Monoclinic In5GaSbPAs4 from first principles

In5GaSbPAs4 was built from In5GaP2As4 (Pm; itself made from InAs by substitution) by replacing 50% of the P by Sb in an ordered pattern.

PBE: plane-wave DFT (VASP), gave the structure
MACE-MPA-0: machine-learned potential, relaxed for itself

Computing times, on virtual CPUs of a shared server
Method | k-points | One run
PBE (VASP) | 3×6×2 | 3.5 min on 1 CPU
HSE06 (VASP) | 2×3×1 | 4.3 min on 2 CPUs
MACE-MPA-0 | n/a | under 1 s on 1 CPU
One run is the wall time to compute the 12-atom cell from scratch, at fixed geometry with those k-points, plus any analysis of its bands, orbitals and charges, which differs between methods.

The formation energy's elemental references include orthorhombic P.

data_In5GaSbPAs4
_symmetry_space_group_name_H-M 'Pm'
_symmetry_Int_Tables_number 6
_cell_length_a 7.552
_cell_length_b 4.339
_cell_length_c 10.676
_cell_angle_alpha 90
_cell_angle_beta 90.1
_cell_angle_gamma 90
loop_
_atom_site_label
_atom_site_fract_x
_atom_site_fract_y
_atom_site_fract_z
Sb1 0.17 0.5 0.6619
P1 0.3493 0 0.3172
Ga1 0.4971 0.5 0.2498
As1 0.9978 0 0.0059
As2 0.5001 0.5 0.0155
As3 0.6627 0 0.6718
As4 0.8163 0.5 0.3305
In1 0.1697 0.5 0.9274
In2 0.6624 0 0.9242
In3 0.8188 0.5 0.5803
In4 0.005 0 0.2562
In5 0.3507 0 0.5593

At 0 K, MACE-MPA-0 finds no imaginary vibration in a supercell of 24 atoms. Its PBE energy of mixing from In5GaP2As4 and In5GaSb2As4 in the Pm structure is +18 meV/atom.

Method | Formation energy (eV/atom) | Volume per atom (Å³) | Bulk modulus (GPa)
PBE | −0.199 | 29.16 | n/a
MACE-MPA-0 | −0.208 | 29.21 | 50

It has no band gap in PBE. mBJ in the program VASP has no result, as it failed a test of convergence. The tight-binding model GFN1-xTB has no result, as it failed a test of convergence.